Relaxed structures: HgZnTe2

Biaxial strain was applied to HgZnTe2 in the (0001) plane. Positive strain is tensile. Indices refer to the conventional cell of the ordered crystal (R3m). On the cubic axes of the simpler crystal in which Zn and Hg aren't told apart, (0001) is of the type {111}. The atoms and the rest of the lattice relaxed, so that the only stress is the imposed one.

HgZnTe2 (R3m), -1.2% biaxial strain in the (0001) plane, relaxed in PBEsol (VASP):
{"group": "R3m", "cell": {"a": 4.394, "c": 22.045}, "sites": [["Hg", "3a", 0, 0, 0.5029], ["Te", "3a", 0, 0, 0.1184], ["Te", "3a", 0, 0, 0.6293], ["Zn", "3a", 0, 0, 0.9994]]}

HgZnTe2 (R3m), +1.2% biaxial strain in the (0001) plane, relaxed in PBEsol (VASP):
{"group": "R3m", "cell": {"a": 4.501, "c": 21.658}, "sites": [["Hg", "3a", 0, 0, 0.501], ["Te", "3a", 0, 0, 0.1199], ["Te", "3a", 0, 0, 0.6305], ["Zn", "3a", 0, 0, 0.9986]]}

HgZnTe2 (R3m), +2.4% biaxial strain in the (0001) plane, relaxed in PBEsol (VASP):
{"group": "R3m", "cell": {"a": 4.554, "c": 21.473}, "sites": [["Hg", "3a", 0, 0, 0.5001], ["Te", "3a", 0, 0, 0.1206], ["Te", "3a", 0, 0, 0.631], ["Zn", "3a", 0, 0, 0.9982]]}

HgZnTe2 (R3m), +2.4% biaxial strain in the (0001) plane, other dimensions held, relaxed in PBEsol (VASP):
{"group": "R3m", "cell": {"a": 4.554, "c": 21.848}, "sites": [["Hg", "3a", 0, 0, 0.5007], ["Te", "3a", 0, 0, 0.1202], ["Te", "3a", 0, 0, 0.6303], ["Zn", "3a", 0, 0, 0.9989]]}
